Relaxed structures: CsAu

Biaxial strain was applied to CsAu in the (110) plane. Positive strain is tensile. The atoms and the rest of the lattice relaxed, so that the only stress is the imposed one.

CsAu (Pm-3m), relaxed in RPBE+D3 (VASP):
{"group": "Pm-3m", "cell": {"a": 4.529}, "sites": [["Au", "1b", 0.5, 0.5, 0.5], ["Cs", "1a", 0, 0, 0]]}

CsAu (Pm-3m), -2.4% biaxial strain in the (110) plane, relaxed in PBEsol (Quantum ESPRESSO):
{"group": "Cmmm", "cell": {"a": 5.727, "b": 5.959, "c": 4.05}, "sites": [["Au", "2c", 0, 0.5, 0.5], ["Cs", "2a", 0, 0, 0]]}

CsAu (Pm-3m), -2.4% biaxial strain in the (110) plane, relaxed in RPBE+D3 (VASP):
{"group": "Cmmm", "cell": {"a": 6.25, "b": 6.489, "c": 4.42}, "sites": [["Au", "2c", 0, 0.5, 0.5], ["Cs", "2a", 0, 0, 0]]}

CsAu (Pm-3m), -1.2% biaxial strain in the (110) plane, relaxed in PBEsol (Quantum ESPRESSO):
{"group": "Cmmm", "cell": {"a": 5.798, "b": 5.913, "c": 4.1}, "sites": [["Au", "2c", 0, 0.5, 0.5], ["Cs", "2a", 0, 0, 0]]}

CsAu (Pm-3m), -1.2% biaxial strain in the (110) plane, relaxed in RPBE+D3 (VASP):
{"group": "Cmmm", "cell": {"a": 6.327, "b": 6.45, "c": 4.474}, "sites": [["Au", "2c", 0, 0.5, 0.5], ["Cs", "2a", 0, 0, 0]]}

CsAu (Pm-3m), +1.2% biaxial strain in the (110) plane, relaxed in PBEsol (Quantum ESPRESSO):
{"group": "Cmmm", "cell": {"a": 5.825, "b": 5.939, "c": 4.199}, "sites": [["Au", "2c", 0, 0.5, 0.5], ["Cs", "2a", 0, 0, 0]]}

CsAu (Pm-3m), +1.2% biaxial strain in the (110) plane, relaxed in RPBE+D3 (VASP):
{"group": "Cmmm", "cell": {"a": 6.359, "b": 6.481, "c": 4.583}, "sites": [["Au", "2c", 0, 0.5, 0.5], ["Cs", "2a", 0, 0, 0]]}

CsAu (Pm-3m), +2.4% biaxial strain in the (110) plane, relaxed in PBEsol (Quantum ESPRESSO):
{"group": "Cmmm", "cell": {"a": 5.782, "b": 6.009, "c": 4.249}, "sites": [["Au", "2c", 0, 0.5, 0.5], ["Cs", "2a", 0, 0, 0]]}

CsAu (Pm-3m), +2.4% biaxial strain in the (110) plane, relaxed in RPBE+D3 (VASP):
{"group": "Cmmm", "cell": {"a": 6.313, "b": 6.558, "c": 4.637}, "sites": [["Au", "2c", 0, 0.5, 0.5], ["Cs", "2a", 0, 0, 0]]}

CsAu (Pm-3m), +2.4% biaxial strain in the (110) plane, other dimensions held, relaxed in PBEsol (Quantum ESPRESSO):
{"group": "Cmmm", "cell": {"a": 5.868, "b": 6.009, "c": 4.249}, "sites": [["Au", "2c", 0, 0.5, 0.5], ["Cs", "2a", 0, 0, 0]]}

CsAu (Pm-3m), +2.4% biaxial strain in the (110) plane, other dimensions held, relaxed in RPBE+D3 (VASP):
{"group": "Cmmm", "cell": {"a": 6.404, "b": 6.558, "c": 4.637}, "sites": [["Au", "2c", 0, 0.5, 0.5], ["Cs", "2a", 0, 0, 0]]}
